Relaxed structures: Sr2HfSnO6

In Sr2HfSnO6, one Sn atom in 4 was replaced by Al or Pb. All runs used one cell of 40 atoms, in which the atoms and the lattice relaxed.

Al substituting for Sn in Sr2HfSnO6 (I4/m), 1 in 4, relaxed in PBEsol (Quantum ESPRESSO):
{"group": "I4/m", "cell": {"a": 8.028, "c": 16.294}, "sites": [["Al", "2a", 0, 0, 0], ["Hf", "4c", 0, 0.5, 0], ["Hf", "4e", 0, 0, 0.2484], ["O", "4e", 0, 0, 0.1197], ["O", "4e", 0, 0, 0.3742], ["O", "8g", 0, 0.5, 0.125], ["O", "8h", 0.0324, 0.2416, 0], ["O", "8h", 0.0436, 0.2495, 0.5], ["O", "16i", 0.0554, 0.7496, 0.2478], ["Sn", "2b", 0, 0, 0.5], ["Sn", "4d", 0, 0.5, 0.25], ["Sr", "16i", 0.2438, 0.2445, 0.1215]]}

Pb substituting for Sn in Sr2HfSnO6 (I4/m), 1 in 4, relaxed in PBEsol (Quantum ESPRESSO):
{"group": "I4/m", "cell": {"a": 8.087, "c": 16.543}, "sites": [["Hf", "4c", 0, 0.5, 0], ["Hf", "4e", 0, 0, 0.2514], ["O", "4e", 0, 0, 0.1286], ["O", "4e", 0, 0, 0.3758], ["O", "8g", 0, 0.5, 0.1251], ["O", "8h", 0.0574, 0.2498, 0.5], ["O", "8h", 0.0643, 0.2554, 0], ["O", "16i", 0.0528, 0.7496, 0.2513], ["Pb", "2a", 0, 0, 0], ["Sn", "2b", 0, 0, 0.5], ["Sn", "4d", 0, 0.5, 0.25], ["Sr", "16i", 0.2482, 0.2493, 0.3741]]}
